In2SnF4 (I4/mmm)

In2SnF4 was modelled from In2PbF4 (I4/mmm) by replacing Pb by Sn.

rVV10: plane-wave DFT (our DFT code), gave the structure
HSE06: hybrid DFT (VASP), at the rVV10 geometry
HSEsol+SOC: hybrid DFT (our DFT code), at the rVV10 geometry

Computing times, on virtual CPUs of a shared AMD EPYC server
Method | k-points | One run
rVV10 (our DFT code) | 6×6×6 | 16 s on 1 CPU
r2SCAN+rVV10 (our DFT code) | 6×6×6 | 16 s on 1 CPU
MS0 (VASP) | 6×6×6 | not given
HSE06 (VASP) | 3×3×3 | not given
HSEsol+SOC (our DFT code) | 3×3×3 | 95 s on 2 CPUs
One run is the wall time to compute the 7-atom cell from scratch, at fixed geometry with those k-points, plus any analysis of its bands, orbitals and charges, which differs between methods.

HSEsol is HSE06's screened hybrid on PBEsol in place of PBE. The geometry comes from the rVV10 functional, which tends to make lattice constants too large, by up to about 3%.

Band gap (eV): rVV10 gives 1.17, HSE06 gives 1.58, HSEsol+SOC gives 1.54
Formation energy (eV/atom): rVV10 gives −2.068
Volume per atom (Å³): rVV10 gives 19.33
Bulk modulus (GPa): rVV10 gives 29
Harmonic-mean electron mass (m_e): rVV10 gives 0.323
Harmonic-mean hole mass (m_e): rVV10 gives 1.33

In rVV10 the gap is indirect; the valence edge is mainly In s and F p; the conduction edge is mainly In p. LDA in the program VASP disagrees on the band gap, giving 0.24 eV. Local-orbital LDA in the program SIESTA disagrees on the band gap, giving 0.34 eV.

At 0 K, rVV10 finds no imaginary vibration at the zone centre, though r2SCAN+rVV10 in our DFT code finds it unstable, with imaginary vibration at the zone centre (down to 51i cm⁻¹).

data_In2SnF4
_symmetry_space_group_name_H-M 'I4/mmm'
_symmetry_Int_Tables_number 139
_cell_length_a 4.115
_cell_length_b 4.115
_cell_length_c 15.981
_cell_angle_alpha 90
_cell_angle_beta 90
_cell_angle_gamma 90
loop_
_atom_site_label
_atom_site_fract_x
_atom_site_fract_y
_atom_site_fract_z
F1 0 0.5 0.0927
In1 0 0 0.3201
Sn1 0 0 0

In has 4 F at 2.49 Å; Sn has 8 F at 2.54 Å.